Hexagonal PdCuIn from first principles

This crystal was modelled from AgCuIn (P-6m2; itself made from Cu2In by substitution) by replacing Ag by Pd.

How was it computed?
We optimised the atoms and lattice with plane-wave r2SCAN in VASP, keeping the symmetry. For comparison we relaxed it with PBEsol (VASP) and the machine-learned potential PET-OMat-S.

Computing times, on virtual CPUs of a shared Intel Xeon server
Method | k-points | One run
r2SCAN (VASP) | 8×8×3 | not given
r2SCAN (GPAW) | 8×8×3 | 11 min on 8 CPUs
PBEsol (VASP) | 8×8×3 | not given
r2SCAN+rVV10 (VASP) | 8×8×3 | not given
PET-OMat-S | n/a | under 1 s on 1 CPU
One run is the wall time to compute the 12-atom cell from scratch, at fixed geometry with those k-points, plus any analysis of its bands, orbitals and charges, which differs between methods.

A machine-learned potential finds that this structure, once disturbed, distorts and gains at least 16 meV per atom. The density of states is a broadened average over interpolated bands, and can be 20% or more from the value at the Fermi level itself.

What does the calculation predict?
Method | Formation energy (eV/atom) | Volume per atom (Å³) | Density of states within 0.4 eV of E_F (states/eV per atom)
r2SCAN | −0.261 | 15.91 | 0.32
PBEsol | −0.243 | 15.57 | 0.33
PET-OMat-S | −0.224 | 16.37 | n/a

It has no band gap in r2SCAN.

What is known of its stability?
At 0 K, PET-OMat-S finds it unstable, with imaginary vibration at the zone centre (down to 44i cm⁻¹).

Where are the atoms?
The crystal is hexagonal (P-6m2). Its primitive cell in extended XYZ format, in Å:
12
Lattice="4.4848 0 0 -2.2424 3.884 0 0 0 10.9625" pbc="T T T"
Cu 0 0 6.787
Cu 2.242 1.295 8.212
Cu 0 0 4.176
Cu 2.242 1.295 2.75
Pd 0 0 9.451
Pd 0 2.589 0
Pd 0 0 1.511
Pd 0 2.589 5.481
In 2.242 1.295 0
In 0 2.589 8.221
In 2.242 1.295 5.481
In 0 2.589 2.741